W8AlGa3 (Immm)

W8AlGa3 was built from V2Al (I4/mmm) by replacing V by W, then replacing 75% of the Al by Ga in an ordered pattern.

We optimised the atoms and lattice with plane-wave r2SCAN, keeping the symmetry. For comparison we relaxed it with PBEsol and the machine-learned potential PET-MAD-S 1.6.

Computing times, on virtual CPUs of a shared AMD EPYC server
Method | k-points | One run
r2SCAN | 8×8×8 | 2.6 min on 1 CPU
PBEsol | 8×8×8 | 71 s on 1 CPU
PET-MAD-S 1.6 | n/a | under 1 s on 1 CPU
One run is the wall time to compute the 12-atom cell from scratch, at fixed geometry with those k-points, plus any analysis of its bands, orbitals and charges, which differs between methods.

The density of states is a broadened average over interpolated bands, and can be 20% or more from the value at the Fermi level itself. A review of the runs doubts the density of states, as the average over energy may be far from the value at the Fermi level itself, and can even change the other way.

The crystal is orthorhombic (Immm). Its primitive cell in extended XYZ format, in Å:
12
Lattice="3.2707 3.2707 0 1.6384 -4.9091 -4.3299 -4.9091 1.6384 -4.3299" pbc="T T T"
Ga 1.602 -4.873 -4.33
Ga -1.599 -1.671 -4.33
Ga -1.637 1.637 -4.33
Al 1.637 -1.637 -4.33
W 1.634 1.636 -1.488
W 0.001 -0.001 -5.818
W -3.272 0.002 -5.788
W 0.002 -3.272 -5.864
W 3.272 -0.002 -2.796
W -0.002 3.272 -2.872
W -1.636 -1.634 -7.172
W 0.001 -0.001 -2.842

Property | Method and value
Formation energy (eV/atom) | r2SCAN gives 0.117, PBEsol gives 0.099, PET-MAD-S 1.6 gives 0.077
Volume per atom (Å³) | r2SCAN gives 15.45, PBEsol gives 15.27, PET-MAD-S 1.6 gives 15.45
Bulk modulus (GPa) | PBEsol gives 235, PET-MAD-S 1.6 gives 218
Density of states within 0.4 eV of E_F (states/eV per atom) | r2SCAN gives 0.61, PBEsol gives 0.65

It has no band gap in r2SCAN, and the states at the Fermi level are mainly W d.

At 0 K, r2SCAN finds no imaginary vibration at the zone centre. In r2SCAN it is unstable against its elements.